Computed properties of CaAl2GaSi (I4mm)

This crystal was derived from BaGa3Si (I4mm) by replacing 66.7% of the Ga by Al in an ordered pattern, then replacing Ba by Ca.

Our DFT code relaxed the cell in PBEsol, with our DFT code's soft PAW datasets, plane waves to 420 eV, Gaussian smearing of 0.1 eV. A copy was also relaxed with the hybrid HSE06 (our DFT code).

Computing times, on virtual CPUs of a shared AMD EPYC server
Method | k-points | One run
PBEsol (our DFT code) | 9×9×9 | 27 s on 1 CPU
r2SCAN+SOC (VASP) | 9×9×9 | not given
r2SCAN (VASP) | 9×9×9 | not given
HSE06 (our DFT code) | 7×7×7 | 62 s on 2 CPUs
One run is the wall time to compute the 5-atom cell from scratch, at fixed geometry with those k-points, plus any analysis of its bands, orbitals and charges, which differs between methods.

PBEsol: This metal's shear constants change too much with the k-mesh or smearing to give. HSE06 tends to make a metal's bands too wide and its moments too large, so a GGA is often nearer to measurement. The density of states is a broadened average over interpolated bands, and can be 20% or more from the value at the Fermi level itself.

Formation energy (eV/atom): PBEsol gives −0.303, HSE06 gives −0.278
Volume per atom (Å³): PBEsol gives 19.05, HSE06 gives 19.45
Bulk modulus (GPa): PBEsol gives 67
Density of states at E_F (states/eV per atom): PBEsol gives 0.45, HSE06 gives 0.37
Highest phonon at Γ (cm⁻¹): PBEsol gives 347, HSE06 gives 346

It has no band gap in PBEsol. It has none in HSE06 either. The machine-learned potential PET-OMat-S has no result, as it relaxes the parent to another structure.

The crystal is tetragonal (I4mm). Its primitive cell in fractional coordinates:
a, b, c = 4.199, 4.199, 6.165 Å; α, β, γ = 109.91°, 70.09°, 90°
Si 0.6125 0.3875 0.775
Ga 0.3854 0.6146 0.2292
Al 0.7484 0.7516 0.5033
Al 0.2484 0.2516 0.5033
Ca 0.9992 0.0008 0.0017